Relaxed structures: ZrTa2Pt2Se10

One point defect at a time was put into ZrTa2Pt2Se10: Ta vacancy (site 2 of 2); Pt vacancy (site 1 of 2); Cu interstitial. The perfect cell has 45 atoms. Its lattice was held, and the atoms relaxed.

A neutral Ta vacancy (site 2 of 2) in ZrTa2Pt2Se10 (P3m1), 45-atom cell, relaxed in r2SCAN+D3(BJ):
{"group": "P31m", "cell": {"a": 6.303, "c": 29.688}, "sites": [["Pt", "1a", 0, 0, 0.4111], ["Pt", "1a", 0, 0, 0.6042], ["Pt", "2b", "1/3", "2/3", 0.4111], ["Pt", "2b", "1/3", "2/3", 0.6041], ["Se", "3c", 0, 0.3331, 0.044], ["Se", "3c", 0, 0.3333, 0.4565], ["Se", "3c", 0, 0.3333, 0.2603], ["Se", "3c", 0, 0.334, 0.6494], ["Se", "3c", 0, 0.3346, 0.8375], ["Se", "3c", 0, 0.6603, 0.7384], ["Se", "3c", 0, 0.666, 0.9383], ["Se", "3c", 0, 0.6665, 0.5585], ["Se", "3c", 0, 0.6666, 0.3655], ["Se", "3c", 0, "2/3", 0.15], ["Ta", "1a", 0, 0, 0.9911], ["Ta", "2b", "1/3", "2/3", 0.7892], ["Ta", "2b", "1/3", "2/3", 0.9912], ["Zr", "1a", 0, 0, 0.2053], ["Zr", "2b", "1/3", "2/3", 0.2053]]}

A neutral Ta vacancy (site 2 of 2) in ZrTa2Pt2Se10 (P3m1), 45-atom cell, relaxed in rVV10:
{"group": "P31m", "cell": {"a": 6.418, "c": 29.593}, "sites": [["Pt", "1a", 0, 0, 0.4122], ["Pt", "1a", 0, 0, 0.6008], ["Pt", "2b", "1/3", "2/3", 0.4122], ["Pt", "2b", "1/3", "2/3", 0.6007], ["Se", "3c", 0, 0.3331, 0.0462], ["Se", "3c", 0, 0.3332, 0.4588], ["Se", "3c", 0, 0.3333, 0.2627], ["Se", "3c", 0, 0.3337, 0.8379], ["Se", "3c", 0, 0.3343, 0.6476], ["Se", "3c", 0, 0.6603, 0.737], ["Se", "3c", 0, 0.6659, 0.9384], ["Se", "3c", 0, 0.6665, 0.5538], ["Se", "3c", 0, 0.6666, 0.3652], ["Se", "3c", 0, "2/3", 0.1506], ["Ta", "1a", 0, 0, 0.9923], ["Ta", "2b", "1/3", "2/3", 0.7889], ["Ta", "2b", "1/3", "2/3", 0.9924], ["Zr", "1a", 0, 0, 0.2067], ["Zr", "2b", "1/3", "2/3", 0.2067]]}

A neutral Pt vacancy (site 1 of 2) in ZrTa2Pt2Se10 (P3m1), 45-atom cell, relaxed in r2SCAN+D3(BJ):
44
Lattice="5.4583 -3.1513 0 0 6.3027 0 0 0 29.6883" pbc="T T T"
Se 1.897 -1.003 1.544
Se 0.078 2.148 1.54
Se 3.717 2.148 1.541
Se 3.914 -1.94 4.578
Se 2.086 1.205 4.577
Se 0.277 4.36 4.578
Zr 0.28 0.162 6.22
Zr 3.92 0.167 6.206
Zr 2.104 3.312 6.206
Se 3.915 2.26 7.828
Se 2.099 -0.893 7.857
Se 0.276 2.265 7.856
Se 2.2 1.279 10.568
Se 4.067 -2.115 11.19
Se 0.193 4.595 11.191
Pt 3.637 0.135 12.177
Pt 1.927 3.096 12.176
Se 5.384 -1.348 13.126
Se 1.517 5.35 13.126
Se 3.42 1.985 13.781
Se 1.499 0.877 16.218
Se 5.16 0.876 16.214
Se 3.329 4.048 16.214
Pt 3.333 -0.162 17.566
Pt 1.516 2.985 17.566
Pt 5.145 2.982 17.57
Se 5.155 -1.219 18.903
Se 3.321 1.929 18.935
Se 1.511 5.091 18.903
Se 1.687 0.982 21.915
Se 5.325 0.982 21.915
Se 3.506 4.133 21.916
Ta 3.507 -0.066 23.48
Ta 1.687 3.082 23.48
Ta 5.332 3.086 23.479
Se 5.331 -1.115 25.047
Se 3.513 2.037 25.046
Se 1.693 5.186 25.047
Se 3.71 -2.058 28.099
Se 1.89 1.094 28.101
Se 0.07 4.245 28.1
Ta 0.076 0.044 29.666
Ta 3.711 0.043 29.667
Ta 1.895 3.201 29.667

A neutral Pt vacancy (site 1 of 2) in ZrTa2Pt2Se10 (P3m1), 45-atom cell, relaxed in rVV10:
44
Lattice="5.5579 -3.2089 0 0 6.4177 0 0 0 29.5928" pbc="T T T"
Se 1.92 -1.031 1.562
Se 0.067 2.177 1.563
Se 3.772 2.177 1.562
Se 3.966 -1.996 4.553
Se 2.103 1.206 4.551
Se 0.263 4.42 4.553
Zr 0.268 0.147 6.217
Zr 3.975 0.153 6.197
Zr 2.127 3.354 6.197
Se 3.965 2.28 7.842
Se 2.119 -0.93 7.871
Se 0.261 2.288 7.869
Se 2.175 1.269 10.517
Se 4.099 -2.173 11.11
Se 0.154 4.659 11.112
Pt 3.669 0.115 12.143
Pt 1.921 3.141 12.141
Se 5.453 -1.381 13.135
Se 1.519 5.432 13.136
Se 3.486 2.028 13.759
Se 1.585 0.932 16.114
Se 5.308 0.925 16.122
Se 3.441 4.159 16.121
Pt 3.449 -0.129 17.509
Pt 1.598 3.076 17.509
Pt 5.29 3.071 17.509
Se 5.302 -1.209 18.875
Se 3.43 1.997 18.915
Se 1.589 5.221 18.875
Se 1.729 1.009 21.804
Se 5.43 1.008 21.807
Se 3.579 4.214 21.807
Ta 3.575 -0.064 23.396
Ta 1.724 3.145 23.396
Ta 5.445 3.154 23.394
Se 5.436 -1.127 24.988
Se 3.588 2.082 24.982
Se 1.733 5.287 24.989
Se 3.764 -2.105 27.976
Se 1.913 1.104 27.977
Se 0.059 4.313 27.975
Ta 0.063 0.037 29.567
Ta 3.772 0.035 29.567
Ta 1.914 3.247 29.567

A neutral Cu interstitial in ZrTa2Pt2Se10 (P3m1), 45-atom cell, relaxed in r2SCAN+D3(BJ):
46
Lattice="5.4583 -3.1513 0 0 6.3027 0 0 0 29.6883" pbc="T T T"
Se 1.699 -0.901 1.392
Se 3.595 2.139 1.388
Se 0.072 2.283 1.67
Se 3.679 -2.043 4.522
Se 1.865 1.108 4.528
Se 0.043 4.266 4.532
Zr 0.042 0.059 6.162
Zr 3.681 0.057 6.16
Zr 1.861 3.208 6.161
Se 1.863 -0.994 7.794
Se 0.043 2.158 7.794
Se 3.682 2.157 7.794
Se 3.683 -2.119 10.748
Se 1.864 1.032 10.748
Se 0.045 4.183 10.748
Pt 0.045 -0.019 12.097
Pt 3.684 -0.019 12.097
Pt 1.864 3.132 12.097
Se 1.864 -1.071 13.44
Se 0.045 2.08 13.44
Se 3.684 2.08 13.44
Se 1.865 0.974 16.31
Se 0.047 4.122 16.303
Se 3.683 4.124 16.31
Pt 0.045 6.221 17.649
Pt 3.685 -0.077 17.65
Pt 1.863 3.073 17.654
Se 0.043 2.012 18.996
Se 3.681 2.024 19.003
Se 1.869 5.178 18.999
Se 0.08 4.019 21.786
Se 1.716 0.9 22.064
Se 3.615 4.158 22.075
Ta 3.743 0.251 23.471
Ta 5.196 2.707 23.492
Ta 1.829 3.022 23.542
Se 5.323 -1.169 24.966
Se 1.727 5.204 25.001
Se 3.504 2.032 25.279
Cu 1.31 3.123 26.6
Se 3.497 4.274 27.864
Se 1.709 1.092 28.153
Se 5.306 1.163 28.178
Ta 1.828 3.29 29.596
Ta 5.174 -2.713 29.665
Ta 3.735 -0.252 29.68

A neutral Cu interstitial in ZrTa2Pt2Se10 (P3m1), 45-atom cell, relaxed in rVV10:
46
Lattice="5.5579 -3.2089 0 0 6.4177 0 0 0 29.5928" pbc="T T T"
Ta 5.264 -2.761 0.025
Ta 3.797 -0.275 0.048
Se 1.726 -0.928 1.45
Se 3.658 2.173 1.44
Se 0.082 2.324 1.731
Se 3.748 -2.083 4.53
Se 1.902 1.127 4.537
Se 0.047 4.343 4.542
Zr 0.044 0.059 6.187
Zr 3.75 0.056 6.185
Zr 1.896 3.265 6.188
Se 1.9 -1.014 7.843
Se 0.046 2.195 7.843
Se 3.752 2.195 7.843
Se 3.748 -2.161 10.71
Se 1.895 1.048 10.71
Se 0.042 4.257 10.709
Pt 0.042 -0.023 12.094
Pt 3.748 -0.023 12.094
Pt 1.895 3.186 12.094
Se 1.895 -1.094 13.467
Se 0.042 2.115 13.467
Se 3.748 2.115 13.467
Se 1.897 0.998 16.165
Se 0.044 4.204 16.157
Se 3.748 4.205 16.165
Pt 3.75 -0.072 17.535
Pt 1.894 3.136 17.539
Pt 0.042 6.34 17.534
Se 0.042 2.054 18.917
Se 3.744 2.068 18.926
Se 1.902 5.278 18.92
Se 0.094 4.095 21.625
Se 1.75 0.93 21.902
Se 3.689 4.239 21.918
Ta 3.808 0.276 23.316
Ta 5.299 2.754 23.35
Ta 1.901 3.076 23.436
Se 5.412 -1.186 24.826
Se 1.76 5.312 24.888
Se 3.593 2.066 25.186
Cu 1.275 3.152 26.517
Se 3.578 -2.059 27.762
Se 1.731 1.096 28.075
Se 5.385 1.179 28.114
Ta 1.889 3.359 29.503
